Relaxed structures: Co4Pt5

In Co4Pt5, one Pt atom in 15 (next to 8 Co and 4 Pt) was replaced by Fe, Ga or Au. All runs used one cell of 27 atoms, in which the atoms and the lattice relaxed.

Co4Pt5 (I4/mmm), spin-polarized, relaxed in r2SCAN:
{"group": "I4/mmm", "cell": {"a": 8.157, "c": 3.679}, "sites": [["Co", "8h", 0.1759, 0.1759, 0.5], ["Pt", "2a", 0, 0, 0], ["Pt", "8i", 0, 0.3231, 0]]}

Fe substituting for Pt (next to 8 Co and 4 Pt) in Co4Pt5 (I4/mmm), 1 in 15, spin-polarized, relaxed in r2SCAN:
{"group": "I4/mmm", "cell": {"a": 8.077, "c": 11.129}, "sites": [["Co", "8h", 0.1753, 0.1753, 0.5], ["Co", "16m", 0.1697, 0.1697, 0.1686], ["Fe", "2a", 0, 0, 0], ["Pt", "4e", 0, 0, 0.3351], ["Pt", "8i", 0, 0.3126, 0], ["Pt", "16n", 0, 0.3273, 0.3357]]}

Fe substituting for Pt (next to 8 Co and 4 Pt) in Co4Pt5 (I4/mmm), 1 in 15, spin-polarized, relaxed in PBEsol:
{"group": "I4/mmm", "cell": {"a": 8.001, "c": 11.056}, "sites": [["Co", "8h", 0.1732, 0.1732, 0.5], ["Co", "16m", 0.1669, 0.1669, 0.168], ["Fe", "2a", 0, 0, 0], ["Pt", "4e", 0, 0, 0.3361], ["Pt", "8i", 0, 0.3132, 0], ["Pt", "16n", 0, 0.3271, 0.3355]]}

Ga substituting for Pt (next to 8 Co and 4 Pt) in Co4Pt5 (I4/mmm), 1 in 15, spin-polarized, relaxed in r2SCAN:
{"group": "I4/mmm", "cell": {"a": 8.086, "c": 11.18}, "sites": [["Co", "8h", 0.1763, 0.1763, 0.5], ["Co", "16m", 0.1746, 0.1746, 0.1736], ["Ga", "2a", 0, 0, 0], ["Pt", "4e", 0, 0, 0.3334], ["Pt", "8i", 0, 0.3071, 0], ["Pt", "16n", 0, 0.3282, 0.3373]]}

Ga substituting for Pt (next to 8 Co and 4 Pt) in Co4Pt5 (I4/mmm), 1 in 15, spin-polarized, relaxed in PBEsol:
{"group": "I4/mmm", "cell": {"a": 8.037, "c": 11.019}, "sites": [["Co", "8h", 0.1743, 0.1743, 0.5], ["Co", "16m", 0.1724, 0.1724, 0.1723], ["Ga", "2a", 0, 0, 0], ["Pt", "4e", 0, 0, 0.3354], ["Pt", "8i", 0, 0.3097, 0], ["Pt", "16n", 0, 0.3278, 0.3367]]}

Au substituting for Pt (next to 8 Co and 4 Pt) in Co4Pt5 (I4/mmm), 1 in 15, spin-polarized, relaxed in r2SCAN:
{"group": "I4/mmm", "cell": {"a": 8.166, "c": 11.079}, "sites": [["Au", "2a", 0, 0, 0], ["Co", "8h", 0.1746, 0.1746, 0.5], ["Co", "16m", 0.1788, 0.1788, 0.1682], ["Pt", "4e", 0, 0, 0.3293], ["Pt", "8i", 0, 0.3244, 0], ["Pt", "16n", 0, 0.3231, 0.3333]]}

Au substituting for Pt (next to 8 Co and 4 Pt) in Co4Pt5 (I4/mmm), 1 in 15, spin-polarized, relaxed in PBEsol:
{"group": "I4/mmm", "cell": {"a": 8.113, "c": 10.941}, "sites": [["Au", "2a", 0, 0, 0], ["Co", "8h", 0.1728, 0.1728, 0.5], ["Co", "16m", 0.1768, 0.1768, 0.1679], ["Pt", "4e", 0, 0, 0.3304], ["Pt", "8i", 0, 0.3252, 0], ["Pt", "16n", 0, 0.3232, 0.3331]]}
